Relaxed structures: Ba2Rh2Zn

In Ba2Rh2Zn, every Rh atom was replaced by Co, Ir or Pt. Each began in the structure of Ba2Rh2Zn, and the atoms and the lattice relaxed within its symmetry.

Ba2Rh2Zn (R-3m), relaxed in PBEsol:
{"group": "R-3m", "cell": {"a": 4.473, "c": 27.84}, "sites": [["Ba", "6c", 0, 0, 0.4228], ["Rh", "6c", 0, 0, 0.3251], ["Zn", "3a", 0, 0, 0]]}

Ba2Rh2Zn (R-3m), relaxed in r2SCAN+rVV10:
{"group": "R-3m", "cell": {"a": 4.487, "c": 27.88}, "sites": [["Ba", "6c", 0, 0, 0.4247], ["Rh", "6c", 0, 0, 0.3266], ["Zn", "3a", 0, 0, 0]]}

Ba2Rh2Zn (R-3m), relaxed in HSEsol:
{"group": "R-3m", "cell": {"a": 4.485, "c": 27.95}, "sites": [["Ba", "6c", 0, 0, 0.423], ["Rh", "6c", 0, 0, 0.3274], ["Zn", "3a", 0, 0, 0]]}

Ba2Co2Zn (R-3m), spin-polarized, relaxed in PBEsol:
{"group": "R-3m", "cell": {"a": 4.195, "c": 27.804}, "sites": [["Ba", "6c", 0, 0, 0.4242], ["Co", "6c", 0, 0, 0.3269], ["Zn", "3a", 0, 0, 0]]}

Ba2Co2Zn (R-3m), spin-polarized, relaxed in r2SCAN+rVV10:
{"group": "R-3m", "cell": {"a": 4.214, "c": 27.686}, "sites": [["Ba", "6c", 0, 0, 0.4302], ["Co", "6c", 0, 0, 0.3264], ["Zn", "3a", 0, 0, 0]]}

Ba2Co2Zn (R-3m), spin-polarized, relaxed in HSEsol:
{"group": "R-3m", "cell": {"a": 4.316, "c": 28.351}, "sites": [["Ba", "6c", 0, 0, 0.427], ["Co", "6c", 0, 0, 0.3244], ["Zn", "3a", 0, 0, 0]]}

Ba2Ir2Zn (R-3m), relaxed in PBEsol:
{"group": "R-3m", "cell": {"a": 4.465, "c": 28.378}, "sites": [["Ba", "6c", 0, 0, 0.4256], ["Ir", "6c", 0, 0, 0.3274], ["Zn", "3a", 0, 0, 0]]}

Ba2Ir2Zn (R-3m), relaxed in r2SCAN+rVV10:
{"group": "R-3m", "cell": {"a": 4.475, "c": 28.332}, "sites": [["Ba", "6c", 0, 0, 0.4268], ["Ir", "6c", 0, 0, 0.3277], ["Zn", "3a", 0, 0, 0]]}

Ba2Ir2Zn (R-3m), relaxed in HSEsol:
{"group": "R-3m", "cell": {"a": 4.472, "c": 28.46}, "sites": [["Ba", "6c", 0, 0, 0.4249], ["Ir", "6c", 0, 0, 0.3283], ["Zn", "3a", 0, 0, 0]]}

Ba2Pt2Zn (R-3m), relaxed in PBEsol:
{"group": "R-3m", "cell": {"a": 4.397, "c": 29.402}, "sites": [["Ba", "6c", 0, 0, 0.4189], ["Pt", "6c", 0, 0, 0.3112], ["Zn", "3a", 0, 0, 0]]}

Ba2Pt2Zn (R-3m), relaxed in r2SCAN+rVV10:
{"group": "R-3m", "cell": {"a": 4.395, "c": 29.544}, "sites": [["Ba", "6c", 0, 0, 0.4205], ["Pt", "6c", 0, 0, 0.311], ["Zn", "3a", 0, 0, 0]]}

Ba2Pt2Zn (R-3m), relaxed in HSE06:
{"group": "R-3m", "cell": {"a": 4.473, "c": 29.96}, "sites": [["Ba", "6c", 0, 0, 0.4178], ["Pt", "6c", 0, 0, 0.3119], ["Zn", "3a", 0, 0, 0]]}

Ba2Pt2Zn (R-3m), relaxed in HSEsol:
{"group": "R-3m", "cell": {"a": 4.417, "c": 29.608}, "sites": [["Ba", "6c", 0, 0, 0.4182], ["Pt", "6c", 0, 0, 0.3119], ["Zn", "3a", 0, 0, 0]]}

Ba2Pt2Zn (R-3m), held on the lattice of Ba2Rh2Zn, relaxed in r2SCAN:
{"group": "R-3m", "cell": {"a": 4.512, "c": 28.217}, "sites": [["Ba", "6c", 0, 0, 0.4215], ["Pt", "6c", 0, 0, 0.3112], ["Zn", "3a", 0, 0, 0]]}

Ba2Pt2Zn (R-3m), held on the lattice of Ba2Rh2Zn, relaxed in PBEsol:
{"group": "R-3m", "cell": {"a": 4.472, "c": 27.845}, "sites": [["Ba", "6c", 0, 0, 0.4213], ["Pt", "6c", 0, 0, 0.311], ["Zn", "3a", 0, 0, 0]]}

Ba2Pt2Zn (R-3m), held on the lattice of Ba2Rh2Zn, relaxed in r2SCAN+rVV10:
{"group": "R-3m", "cell": {"a": 4.487, "c": 27.883}, "sites": [["Ba", "6c", 0, 0, 0.4226], ["Pt", "6c", 0, 0, 0.3111], ["Zn", "3a", 0, 0, 0]]}

Ba2Pt2Zn (R-3m), held on the lattice of Ba2Rh2Zn, relaxed in HSEsol:
{"group": "R-3m", "cell": {"a": 4.485, "c": 27.946}, "sites": [["Ba", "6c", 0, 0, 0.421], ["Pt", "6c", 0, 0, 0.3117], ["Zn", "3a", 0, 0, 0]]}
